Ir4Rh6Ni3Pt (P1)

This crystal was modelled from Ru2Rh3Pt2 (C2/m) by replacing Ru by Ir, then replacing 75% of the Pt by Ni in an ordered pattern.

Our DFT code relaxed the cell in r2SCAN, with our DFT code's soft PAW datasets, plane waves to 500 eV, Gaussian smearing of 0.1 eV. A copy was also relaxed with the hybrid HSE06 (our DFT code) and the machine-learned potential PET-OMat-S.

Computing times, on virtual CPUs of a shared AMD EPYC server
Method | k-points | One run
r2SCAN (our DFT code) | 7×6×5 | 3.7 min on 2 CPUs
r2SCAN (VASP) | 7×6×5 | not given
r2SCAN (our DFT code, second run) | 7×6×5 | 2.2 min on 2 CPUs
HSE06 (our DFT code) | 7×6×5 | 3.2 min on 12 CPUs
HISS (our DFT code) | 7×6×5 | 3.1 min on 12 CPUs
PET-OMat-S | n/a | under 1 s on 1 CPU
One run is the wall time to compute the 14-atom cell from scratch, at fixed geometry with those k-points, plus any analysis of its bands, orbitals and charges, which differs between methods.

The properties listed below are for a state with no moment on Ni. HSE06 tends to make a metal's bands too wide and its moments too large, so a GGA is often nearer to measurement. The density of states is a broadened average over interpolated bands, and can be 20% or more from the value at the Fermi level itself. The k-mesh alone can make changes of about 3% in the density of states, so its trend here is hardly resolved.

Triclinic, P1 (No. 1), with a = 4.616 Å, b = 7.040 Å, c = 7.047 Å, α = 110.8°, β = 109.1°, γ = 102.8°
Ir (0.856, 0.282, 0.860), (0.361, 0.794, 0.861), (0.148, 0.714, 0.146), (0.644, 0.215, 0.144)
Rh (0.005, 0.004, 0.005), (0.498, 0.500, 0.003), (0.427, 0.139, 0.431), (0.939, 0.647, 0.432), (0.572, 0.860, 0.565), (0.063, 0.347, 0.563)
Ni (0.785, 0.925, 0.282), (0.284, 0.426, 0.279), (0.212, 0.075, 0.719)
Pt (0.707, 0.571, 0.710)

At 0 K, PET-OMat-S finds no imaginary vibration in a supercell of 28 atoms. In r2SCAN it is unstable against its elements.

Property | r2SCAN | HSE06 | PET-OMat-S
Formation energy (eV/atom) | 0.022 | 0.065 | 0.005
Volume per atom (Å³) | 13.36 | 13.17 | 13.67
Bulk modulus (GPa) | n/a | n/a | 260
Density of states within 0.4 eV of E_F (states/eV per atom) | 1.33 | 0.90 | n/a

It has no band gap in r2SCAN, and the states at the Fermi level are mainly Rh d, Ni d and Ir d. It has none in HSE06 or HISS either.